Hf2RhPt3 (P4mm)

Hf2RhPt3 was derived from Hf2RhAu3 (P4mm) by replacing Au by Pt.

Method
The geometry is from r2SCAN (our DFT code, 500 eV cutoff) under symmetry constraints. Single-point runs followed with RPA@r2SCAN (VASP). Values from the hybrid HSE06 (our DFT code) and PBEsol (our DFT code) follow a separate relaxation.

Computing times, on virtual CPUs of a shared AMD EPYC server
Method | k-points | One run
r2SCAN (our DFT code) | 11×11×5 | 68 s on 1 CPU
r2SCAN (VASP) | 11×11×5 | not given
PBEsol (our DFT code) | 11×11×5 | 40 s on 1 CPU
r2SCAN+rVV10 (VASP) | 11×11×5 | not given
r2SCAN-L (VASP) | 11×11×5 | not given
HSE06 (our DFT code) | 9×9×4 | 67 s on 6 CPUs
HISS (our DFT code) | 9×9×4 | 54 s on 6 CPUs
RPA@r2SCAN (VASP) | n/a | not given
PBEsol+DMFT (w2dynamics) | 12×12×4 | not given
One run is the wall time to compute the 6-atom cell from scratch, at fixed geometry with those k-points, plus any analysis of its bands, orbitals and charges, which differs between methods. The RPA's time for a cell covers about twenty starts of its program, on the primitive cell and several k-meshes, which count as one run. DMFT's k-points and times are for primitive cells, which can have fewer atoms, and one run covers its bands and all the iterations of its loop.

A machine-learned potential finds that this structure, once disturbed, distorts and gains at least 16 meV per atom. The RPA's numerical error is about 5 meV per atom in a crystal with a clear gap and 15 in one without, or at times three times that, so it doesn't resolve smaller differences. HSE06 tends to make a metal's bands too wide and its moments too large, so a GGA is often nearer to measurement. The density of states is a broadened average over interpolated bands, and can be 20% or more from the value at the Fermi level itself.

Structure
The crystal is tetragonal (P4mm). Its primitive cell in extended XYZ format, in Å:
6
Lattice="2.3881 0 2.3881 2.3881 0 -2.3881 0 8.9108 0" pbc="T T T"
Rh 0 2.98 0
Hf 0 8.86 0
Hf 2.388 4.361 0
Pt 0 5.803 0
Pt 2.388 1.362 0
Pt 2.388 7.446 0

Stability
At 0 K, r2SCAN finds no imaginary vibration at the zone centre, though PBEsol finds almost no stiffness against one strain.

Properties
Formation energy (eV/atom): r2SCAN gives −0.959, HSE06 gives −1.059, PBEsol gives −0.870, RPA@r2SCAN gives −0.927
Volume per atom (Å³): r2SCAN gives 16.94, HSE06 gives 16.92, PBEsol gives 16.62
Bulk modulus (GPa): HSE06 gives 200
Density of states at E_F (states/eV per atom): r2SCAN gives 0.71, HSE06 gives 0.51, PBEsol gives 0.84
Highest phonon at Γ (cm⁻¹): r2SCAN gives 175, HSE06 gives 183, PBEsol gives 173

It has no band gap in r2SCAN, and the states at the Fermi level are mainly Hf d, Pt d and Rh d. It has none in HSE06 or HISS either. Dynamical mean-field theory (PBEsol+DMFT in w2dynamics; U = 4.5 eV and J = 0.67 eV on Rh d) describes the paramagnet at 600 K. Such results depend on U and J. The paramagnet is a Fermi liquid. It has a mass enhancement of 1.0 and no large unscreened d moment.